Relaxed structures: CoSO4

Hydrostatic pressure was applied to CoSO4. The atoms and the lattice relaxed at each pressure.

CoSO4 (Cmcm), spin-polarized, relaxed in PBE (our DFT code):
{"group": "Cmcm", "cell": {"a": 5.244, "b": 7.991, "c": 6.665}, "sites": [["Co", "4a", 0, 0, 0], ["O", "8f", 0, 0.2444, 0.0638], ["O", "8g", 0.2351, 0.4558, 0.25], ["S", "4c", 0, 0.3455, 0.25]]}

CoSO4 (Cmcm), spin-polarized, relaxed in PBEsol+U (VASP):
{"group": "Cmcm", "cell": {"a": 5.17, "b": 7.867, "c": 6.466}, "sites": [["Co", "4a", 0, 0, 0], ["O", "8f", 0, 0.2484, 0.0596], ["O", "8g", 0.2366, 0.4615, 0.25], ["S", "4c", 0, 0.3496, 0.25]]}

CoSO4 (Cmcm), at 1.5 GPa, spin-polarized, relaxed in PBE (our DFT code):
{"group": "Cmcm", "cell": {"a": 5.232, "b": 7.926, "c": 6.583}, "sites": [["Co", "4a", 0, 0, 0], ["O", "8f", 0, 0.2471, 0.0614], ["O", "8g", 0.2353, 0.4596, 0.25], ["S", "4c", 0, 0.3483, 0.25]]}

CoSO4 (Cmcm), at 1.5 GPa, spin-polarized, relaxed in r2SCAN (our DFT code):
{"group": "Cmcm", "cell": {"a": 5.181, "b": 7.819, "c": 6.453}, "sites": [["Co", "4a", 0, 0, 0], ["O", "8f", 0, 0.251, 0.0597], ["O", "8g", 0.2352, 0.4641, 0.25], ["S", "4c", 0, 0.3524, 0.25]]}

CoSO4 (Cmcm), at 3 GPa, spin-polarized, relaxed in PBE (our DFT code):
{"group": "Cmcm", "cell": {"a": 5.223, "b": 7.865, "c": 6.513}, "sites": [["Co", "4a", 0, 0, 0], ["O", "8f", 0, 0.2494, 0.0592], ["O", "8g", 0.2354, 0.4631, 0.25], ["S", "4c", 0, 0.3509, 0.25]]}

CoSO4 (Cmcm), at 3 GPa, spin-polarized, relaxed in r2SCAN (our DFT code):
{"group": "Cmcm", "cell": {"a": 5.175, "b": 7.763, "c": 6.396}, "sites": [["Co", "4a", 0, 0, 0], ["O", "8f", 0, 0.2528, 0.0579], ["O", "8g", 0.2351, 0.467, 0.25], ["S", "4c", 0, 0.3545, 0.25]]}

CoSO4 (Cmcm), at 4.5 GPa, spin-polarized, relaxed in PBE (our DFT code):
{"group": "Cmcm", "cell": {"a": 5.216, "b": 7.807, "c": 6.449}, "sites": [["Co", "4a", 0, 0, 0], ["O", "8f", 0, 0.2514, 0.0572], ["O", "8g", 0.2354, 0.4662, 0.25], ["S", "4c", 0, 0.3531, 0.25]]}

CoSO4 (Cmcm), at 4.5 GPa, spin-polarized, relaxed in PBEsol+U (VASP):
{"group": "Cmcm", "cell": {"a": 5.153, "b": 7.699, "c": 6.29}, "sites": [["Co", "4a", 0, 0, 0], ["O", "8f", 0, 0.2539, 0.0538], ["O", "8g", 0.2364, 0.4701, 0.25], ["S", "4c", 0, 0.3558, 0.25]]}

CoSO4 (Cmcm), at 4.5 GPa, spin-polarized, relaxed in r2SCAN (our DFT code):
{"group": "Cmcm", "cell": {"a": 5.171, "b": 7.71, "c": 6.344}, "sites": [["Co", "4a", 0, 0, 0], ["O", "8f", 0, 0.2545, 0.0562], ["O", "8g", 0.2351, 0.4697, 0.25], ["S", "4c", 0, 0.3564, 0.25]]}
